Relaxed structures: MgTi4InN2

In MgTi4InN2, one N atom in 8 was replaced by O, F or P. All runs used one cell of 32 atoms, in which the atoms and the lattice relaxed.

MgTi4InN2 (P-6m2), relaxed in PBEsol:
{"group": "P-6m2", "cell": {"a": 3.057, "c": 14.068}, "sites": [["In", "1d", "1/3", "2/3", 0.5], ["Mg", "1a", 0, 0, 0], ["N", "2i", "2/3", "1/3", 0.2539], ["Ti", "2g", 0, 0, 0.331], ["Ti", "2h", "1/3", "2/3", 0.178]]}

MgTi4InN2 (P-6m2), relaxed in HSE12:
{"group": "P-6m2", "cell": {"a": 3.052, "c": 14.102}, "sites": [["In", "1d", "1/3", "2/3", 0.5], ["Mg", "1a", 0, 0, 0], ["N", "2i", "2/3", "1/3", 0.2535], ["Ti", "2g", 0, 0, 0.3306], ["Ti", "2h", "1/3", "2/3", 0.1778]]}

MgTi4InN2 (P-6m2), relaxed in HSE06:
{"group": "P-6m2", "cell": {"a": 3.059, "c": 14.126}, "sites": [["In", "1d", "1/3", "2/3", 0.5], ["Mg", "1a", 0, 0, 0], ["N", "2i", "2/3", "1/3", 0.2535], ["Ti", "2g", 0, 0, 0.3305], ["Ti", "2h", "1/3", "2/3", 0.1778]]}

O substituting for N in MgTi4InN2 (P-6m2), 1 in 8, relaxed in r2SCAN:
{"group": "P3m1", "cell": {"a": 6.121, "c": 14.248}, "sites": [["In", "1b", "1/3", "2/3", 0.5004], ["In", "3d", 0.3332, 0.1666, 0.5003], ["Mg", "1c", "2/3", "1/3", 0.9996], ["Mg", "3d", 0.1665, 0.333, 0.0001], ["N", "1a", 0, 0, 0.7464], ["N", "3d", 0, 0.5, 0.7465], ["N", "3d", 0.0003, 0.5002, 0.2533], ["O", "1a", 0, 0, 0.2526], ["Ti", "1b", "1/3", "2/3", 0.176], ["Ti", "1b", "1/3", "2/3", 0.8231], ["Ti", "1c", "2/3", "1/3", 0.3327], ["Ti", "1c", "2/3", "1/3", 0.6685], ["Ti", "3d", 0.1666, 0.3332, 0.6685], ["Ti", "3d", 0.169, 0.3381, 0.333], ["Ti", "3d", 0.3333, 0.1666, 0.8231], ["Ti", "3d", 0.3398, 0.1699, 0.1754]]}

O substituting for N in MgTi4InN2 (P-6m2), 1 in 8, relaxed in PBEsol:
{"group": "P3m1", "cell": {"a": 6.102, "c": 14.088}, "sites": [["In", "1b", "1/3", "2/3", 0.5], ["In", "3d", 0.3332, 0.1666, 0.5002], ["Mg", "1c", "2/3", "1/3", 0], ["Mg", "3d", 0.1665, 0.333, 0.0002], ["N", "1a", 0, 0, 0.7462], ["N", "3d", 0, 0.5, 0.7464], ["N", "3d", 0.0002, 0.5001, 0.2536], ["O", "1a", 0, 0, 0.2529], ["Ti", "1b", "1/3", "2/3", 0.1769], ["Ti", "1b", "1/3", "2/3", 0.8225], ["Ti", "1c", "2/3", "1/3", 0.3321], ["Ti", "1c", "2/3", "1/3", 0.6689], ["Ti", "3d", 0.1667, 0.3333, 0.6688], ["Ti", "3d", 0.1686, 0.3371, 0.3319], ["Ti", "3d", 0.3332, 0.1666, 0.8224], ["Ti", "3d", 0.3387, 0.1693, 0.1766]]}

O substituting for N in MgTi4InN2 (P-6m2), 1 in 8, relaxed in HSE06:
{"group": "P3m1", "cell": {"a": 6.082, "c": 14.229}, "sites": [["In", "1b", "1/3", "2/3", 0.501], ["In", "3d", 0.3333, 0.1666, 0.5007], ["Mg", "1c", "2/3", "1/3", 0.9991], ["Mg", "3d", 0.1665, 0.333, 0.9998], ["N", "1a", 0, 0, 0.7467], ["N", "3d", 0.0007, 0.5004, 0.2526], ["N", "3d", 0.5, 0, 0.7468], ["O", "1a", 0, 0, 0.2512], ["Ti", "1b", "1/3", "2/3", 0.1754], ["Ti", "1b", "1/3", "2/3", 0.8227], ["Ti", "1c", "2/3", "1/3", 0.3329], ["Ti", "1c", "2/3", "1/3", 0.6695], ["Ti", "3d", 0.1666, 0.3332, 0.6695], ["Ti", "3d", 0.1693, 0.3386, 0.3335], ["Ti", "3d", 0.3332, 0.1666, 0.8227], ["Ti", "3d", 0.341, 0.1705, 0.1749]]}

F substituting for N in MgTi4InN2 (P-6m2), 1 in 8, relaxed in r2SCAN:
{"group": "P3m1", "cell": {"a": 6.128, "c": 14.355}, "sites": [["F", "1a", 0, 0, 0.2548], ["In", "1b", "1/3", "2/3", 0.5063], ["In", "3d", 0.3332, 0.1666, 0.501], ["Mg", "1c", "2/3", "1/3", 0.9944], ["Mg", "3d", 0.1668, 0.3336, 0.9995], ["N", "1a", 0, 0, 0.7469], ["N", "3d", 0.0004, 0.5002, 0.2532], ["N", "3d", 0.5, 0, 0.7461], ["Ti", "1b", "1/3", "2/3", 0.1756], ["Ti", "1b", "1/3", "2/3", 0.8221], ["Ti", "1c", "2/3", "1/3", 0.3334], ["Ti", "1c", "2/3", "1/3", 0.6691], ["Ti", "3d", 0.1662, 0.3324, 0.6692], ["Ti", "3d", 0.1802, 0.3605, 0.3378], ["Ti", "3d", 0.3337, 0.1669, 0.8223], ["Ti", "3d", 0.3627, 0.1813, 0.1701]]}

F substituting for N in MgTi4InN2 (P-6m2), 1 in 8, relaxed in PBEsol:
{"group": "P3m1", "cell": {"a": 6.101, "c": 14.206}, "sites": [["F", "1a", 0, 0, 0.2538], ["In", "1b", "1/3", "2/3", 0.5051], ["In", "3d", 0.3331, 0.1665, 0.5011], ["Mg", "1c", "2/3", "1/3", 0.9951], ["Mg", "3d", 0.1668, 0.3335, 0.9995], ["N", "1a", 0, 0, 0.7466], ["N", "3d", 0.0008, 0.5004, 0.2537], ["N", "3d", 0.5, 0.0001, 0.746], ["Ti", "1b", "1/3", "2/3", 0.1761], ["Ti", "1b", "1/3", "2/3", 0.8217], ["Ti", "1c", "2/3", "1/3", 0.3334], ["Ti", "1c", "2/3", "1/3", 0.6693], ["Ti", "3d", 0.1664, 0.3328, 0.6693], ["Ti", "3d", 0.1784, 0.3569, 0.3368], ["Ti", "3d", 0.3336, 0.1668, 0.8218], ["Ti", "3d", 0.3613, 0.1807, 0.1713]]}

F substituting for N in MgTi4InN2 (P-6m2), 1 in 8, relaxed in HSE06:
{"group": "P3m1", "cell": {"a": 6.103, "c": 14.314}, "sites": [["F", "1a", 0, 0, 0.2548], ["In", "1b", "1/3", "2/3", 0.5074], ["In", "3d", 0.3332, 0.1666, 0.5009], ["Mg", "1c", "2/3", "1/3", 0.9934], ["Mg", "3d", 0.1668, 0.3336, 0.9998], ["N", "1a", 0, 0, 0.7474], ["N", "3d", 0.0003, 0.5001, 0.2525], ["N", "3d", 0.5, 0.0001, 0.7462], ["Ti", "1b", "1/3", "2/3", 0.1756], ["Ti", "1b", "1/3", "2/3", 0.8218], ["Ti", "1c", "2/3", "1/3", 0.333], ["Ti", "1c", "2/3", "1/3", 0.6699], ["Ti", "3d", 0.166, 0.332, 0.6702], ["Ti", "3d", 0.182, 0.364, 0.3377], ["Ti", "3d", 0.3339, 0.167, 0.8218], ["Ti", "3d", 0.3649, 0.1825, 0.1698]]}

P substituting for N in MgTi4InN2 (P-6m2), 1 in 8, relaxed in r2SCAN:
{"group": "P3m1", "cell": {"a": 6.217, "c": 14.333}, "sites": [["In", "1b", "1/3", "2/3", 0.5071], ["In", "3d", 0.3338, 0.1669, 0.5021], ["Mg", "1c", "2/3", "1/3", 0.9916], ["Mg", "3d", 0.1677, 0.3354, 0.9979], ["N", "1a", 0, 0, 0.7467], ["N", "3d", 0.5001, 0.0002, 0.7456], ["N", "3d", 0.5001, 0.0003, 0.2556], ["P", "1a", 0, 0, 0.249], ["Ti", "1b", "1/3", "2/3", 0.1784], ["Ti", "1b", "1/3", "2/3", 0.82], ["Ti", "1c", "2/3", "1/3", 0.3348], ["Ti", "1c", "2/3", "1/3", 0.67], ["Ti", "3d", 0.1661, 0.3322, 0.67], ["Ti", "3d", 0.1782, 0.3564, 0.3374], ["Ti", "3d", 0.334, 0.167, 0.8209], ["Ti", "3d", 0.3701, 0.185, 0.1712]]}

P substituting for N in MgTi4InN2 (P-6m2), 1 in 8, relaxed in PBEsol:
{"group": "P3m1", "cell": {"a": 6.181, "c": 14.21}, "sites": [["In", "1b", "1/3", "2/3", 0.5071], ["In", "3d", 0.3337, 0.1668, 0.5021], ["Mg", "1c", "2/3", "1/3", 0.9913], ["Mg", "3d", 0.1677, 0.3353, 0.9981], ["N", "1a", 0, 0, 0.7466], ["N", "3d", 0.5001, 0.0002, 0.7456], ["N", "3d", 0.5001, 0.0003, 0.2559], ["P", "1a", 0, 0, 0.2483], ["Ti", "1b", "1/3", "2/3", 0.1791], ["Ti", "1b", "1/3", "2/3", 0.8197], ["Ti", "1c", "2/3", "1/3", 0.3345], ["Ti", "1c", "2/3", "1/3", 0.6703], ["Ti", "3d", 0.1662, 0.3323, 0.6702], ["Ti", "3d", 0.1779, 0.3558, 0.3373], ["Ti", "3d", 0.3338, 0.1669, 0.8205], ["Ti", "3d", 0.371, 0.1855, 0.1714]]}

P substituting for N in MgTi4InN2 (P-6m2), 1 in 8, relaxed in HSE06:
{"group": "P3m1", "cell": {"a": 6.181, "c": 14.3}, "sites": [["In", "1b", "1/3", "2/3", 0.5073], ["In", "3d", 0.3337, 0.1668, 0.5021], ["Mg", "1c", "2/3", "1/3", 0.9912], ["Mg", "3d", 0.1674, 0.3348, 0.998], ["N", "1a", 0, 0, 0.747], ["N", "3d", 0.5001, 0.0003, 0.7457], ["N", "3d", 0.5005, 0.0011, 0.2553], ["P", "1a", 0, 0, 0.2488], ["Ti", "1b", "1/3", "2/3", 0.1788], ["Ti", "1b", "1/3", "2/3", 0.8197], ["Ti", "1c", "2/3", "1/3", 0.3349], ["Ti", "1c", "2/3", "1/3", 0.6706], ["Ti", "3d", 0.166, 0.332, 0.6707], ["Ti", "3d", 0.1784, 0.3567, 0.3371], ["Ti", "3d", 0.3343, 0.1672, 0.8205], ["Ti", "3d", 0.3709, 0.1854, 0.1712]]}
